Relaxed structures: Mo4Se5S3

Sheets with different numbers of (001) layers were taken from layered Mo4Se5S3, stacked as in the bulk. Indices refer to the conventional cell of the ordered crystal (Cm). On the hexagonal axes of the simpler crystal in which Se and S aren't told apart, (001) is of the type {0001}. Each sheet stands free in vacuum, and its atoms and in-plane lattice relaxed.

Mo4Se5S3 (Cm), relaxed in rev-vdW-DF2 (Quantum ESPRESSO):
{"group": "Cm", "cell": {"a": 11.257, "b": 6.505, "c": 7.475, "beta": 120.66}, "sites": [["Mo", "2a", 0.0002, 0, 0.9966], ["Mo", "2a", 0.4991, 0, 0.9973], ["Mo", "4b", 0.2483, 0.2476, 0.9969], ["S", "2a", 0.4125, 0, 0.2333], ["S", "4b", 0.0023, 0.2505, 0.7602], ["Se", "2a", 0.2424, 0, 0.7307], ["Se", "2a", 0.2428, 0.5, 0.7346], ["Se", "2a", 0.4207, 0.5, 0.2589], ["Se", "4b", 0.1726, 0.2499, 0.2632]]}

A sheet of Mo4Se5S3 (Cm), 1 layer, relaxed in rev-vdW-DF2 (Quantum ESPRESSO):
12
Lattice="6.4878 0.0006 0 -3.239 5.6214 0 0 0 16.4304" pbc="T T F"
Se 1.624 0.936 6.493
Se 3.247 3.748 6.525
S 4.866 0.936 6.697
S 0.004 3.749 6.697
Mo 0 0.016 8.215
Mo 3.244 0 8.217
Mo -1.606 2.803 8.218
Mo 1.611 2.803 8.215
S 1.624 0.936 9.728
Se 4.865 0.937 9.932
Se 0.003 3.749 9.932
Se 3.247 3.748 9.9

A sheet of Mo4Se5S3 (Cm), 2 layers, relaxed in rev-vdW-DF2 (Quantum ESPRESSO):
24
Lattice="6.4931 0.0003 0 -3.2419 5.6258 0 0 0 22.8399" pbc="T T F"
Se 1.628 0.936 6.465
Se 3.251 3.75 6.497
S 4.87 0.937 6.671
S 0.004 3.752 6.671
Mo 0.003 0.016 8.185
Mo 3.246 0 8.19
Mo -1.607 2.805 8.192
Mo 1.614 2.802 8.185
S 1.625 0.937 9.706
Se 4.873 0.935 9.902
Se 0.007 3.75 9.902
Se 3.246 3.753 9.873
Se 4.822 2.842 12.939
Se 3.189 0.033 12.963
S 6.445 0.032 13.129
S 1.574 2.839 13.129
Mo 1.589 4.71 14.649
Mo -0.049 1.904 14.654
Mo 3.196 1.922 14.655
Mo -1.685 4.71 14.655
S 4.823 2.841 16.167
Se 3.197 0.029 16.336
Se 6.438 0.031 16.368
Se 1.572 2.845 16.368
